Relaxed structures: MgHfN2

The amount of Ca in MgHfN2 was varied, by putting it in place of one Mg atom in cells of 40 and 16 atoms. In each cell the atoms and the lattice relaxed.

MgHfN2 (I41/amd), relaxed in HSE06 (VASP):
{"group": "I4_1/amd", "origin": 2, "cell": {"a": 4.397, "c": 9.122}, "sites": [["Hf", "4a", 0, 0.25, 0.875], ["Mg", "4b", 0, 0.25, 0.375], ["N", "8e", 0, 0.25, 0.1138]]}

Ca substituting for Mg in MgHfN2 (I41/amd), 10% Ca, relaxed in HSE06 (VASP):
{"group": "I-4", "cell": {"a": 9.877, "c": 9.193}, "sites": [["Ca", "2c", 0, 0.5, 0.25], ["Hf", "2b", 0, 0, 0.5], ["Hf", "2d", 0, 0.5, 0.75], ["Hf", "8g", 0.1006, 0.8031, 0.2505], ["Hf", "8g", 0.101, 0.2979, 0.9999], ["Mg", "2a", 0, 0, 0], ["Mg", "8g", 0.0998, 0.799, 0.7495], ["Mg", "8g", 0.1001, 0.2994, 0.5017], ["N", "4e", 0, 0, 0.2626], ["N", "4f", 0, 0.5, 0.5149], ["N", "8g", 0.0985, 0.2991, 0.7614], ["N", "8g", 0.0995, 0.7999, 0.0133], ["N", "8g", 0.0996, 0.8, 0.4881], ["N", "8g", 0.1045, 0.2921, 0.2359]]}

Ca substituting for Mg in MgHfN2 (I41/amd), 10% Ca, relaxed in PBEsol (VASP):
{"group": "I-4", "cell": {"a": 9.876, "c": 9.15}, "sites": [["Ca", "2c", 0, 0.5, 0.25], ["Hf", "2b", 0, 0, 0.5], ["Hf", "2d", 0, 0.5, 0.75], ["Hf", "8g", 0.1006, 0.8028, 0.2504], ["Hf", "8g", 0.1009, 0.2982, 0.9997], ["Mg", "2a", 0, 0, 0], ["Mg", "8g", 0.0996, 0.799, 0.7498], ["Mg", "8g", 0.1001, 0.2994, 0.5013], ["N", "4e", 0, 0, 0.2614], ["N", "4f", 0, 0.5, 0.514], ["N", "8g", 0.0988, 0.2993, 0.7604], ["N", "8g", 0.0995, 0.7999, 0.012], ["N", "8g", 0.0996, 0.8, 0.4891], ["N", "8g", 0.1041, 0.2927, 0.2371]]}

Ca substituting for Mg in MgHfN2 (I41/amd), 10% Ca, relaxed in r2SCAN (VASP):
{"group": "I-4", "cell": {"a": 9.896, "c": 9.192}, "sites": [["Ca", "2c", 0, 0.5, 0.25], ["Hf", "2b", 0, 0, 0.5], ["Hf", "2d", 0, 0.5, 0.75], ["Hf", "8g", 0.1006, 0.8031, 0.2504], ["Hf", "8g", 0.101, 0.2979, 0.9998], ["Mg", "2a", 0, 0, 0], ["Mg", "8g", 0.0997, 0.7989, 0.7496], ["Mg", "8g", 0.1001, 0.2993, 0.5017], ["N", "4e", 0, 0, 0.2618], ["N", "4f", 0, 0.5, 0.5145], ["N", "8g", 0.0985, 0.2991, 0.7606], ["N", "8g", 0.0994, 0.7999, 0.0125], ["N", "8g", 0.0996, 0.8, 0.4888], ["N", "8g", 0.1046, 0.2919, 0.2367]]}

Ca substituting for Mg in MgHfN2 (I41/amd), 25% Ca, relaxed in HSE06 (VASP):
16
Lattice="-2.2245 2.2245 4.6369 2.2245 -2.2245 4.6369 4.4515 4.4515 0" pbc="T T T"
Mg 2.229 2.229 0
Hf 4.428 4.428 0
N 4.379 4.448 2.183
Ca 2.225 0.001 2.318
Hf 0.001 2.225 2.318
Hf 4.451 2.226 2.318
Mg 2.226 4.451 2.318
N 2.229 2.299 2.454
N 0.001 2.225 4.493
N 4.451 2.226 4.5
Hf 2.249 2.249 4.637
Mg 4.448 4.448 4.637
N 2.225 0.001 4.781
N 2.226 4.451 4.774
N 2.299 2.229 6.82
N 4.448 4.379 7.091

Ca substituting for Mg in MgHfN2 (I41/amd), 25% Ca, relaxed in PBEsol (VASP):
16
Lattice="-2.2227 2.2227 4.6143 2.2227 -2.2227 4.6143 4.4479 4.4479 0" pbc="T T T"
Mg 2.227 2.227 0
Hf 4.427 4.427 0
N 4.379 4.445 2.184
Ca 2.223 0.001 2.307
Hf 0.001 2.223 2.307
Hf 4.447 2.225 2.307
Mg 2.225 4.447 2.307
N 2.227 2.292 2.431
N 0.001 2.223 4.48
N 4.447 2.225 4.49
Hf 2.245 2.245 4.614
Mg 4.444 4.444 4.614
N 2.223 0.001 4.748
N 2.225 4.447 4.738
N 2.292 2.227 6.798
N 4.445 4.379 7.045

Ca substituting for Mg in MgHfN2 (I41/amd), 25% Ca, relaxed in r2SCAN (VASP):
16
Lattice="-2.2288 2.2288 4.6381 2.2288 -2.2288 4.6381 4.4602 4.4602 0" pbc="T T T"
Mg 2.234 2.234 0
Hf 4.437 4.437 0
N 4.384 4.456 2.19
Ca 2.229 0.001 2.319
Hf 0.001 2.229 2.319
Hf 4.46 2.231 2.319
Mg 2.231 4.46 2.319
N 2.234 2.306 2.448
N 0.001 2.229 4.498
N 4.46 2.231 4.507
Hf 2.253 2.253 4.638
Mg 4.456 4.456 4.638
N 2.229 0.001 4.779
N 2.231 4.46 4.769
N 2.306 2.234 6.828
N 4.456 4.384 7.086
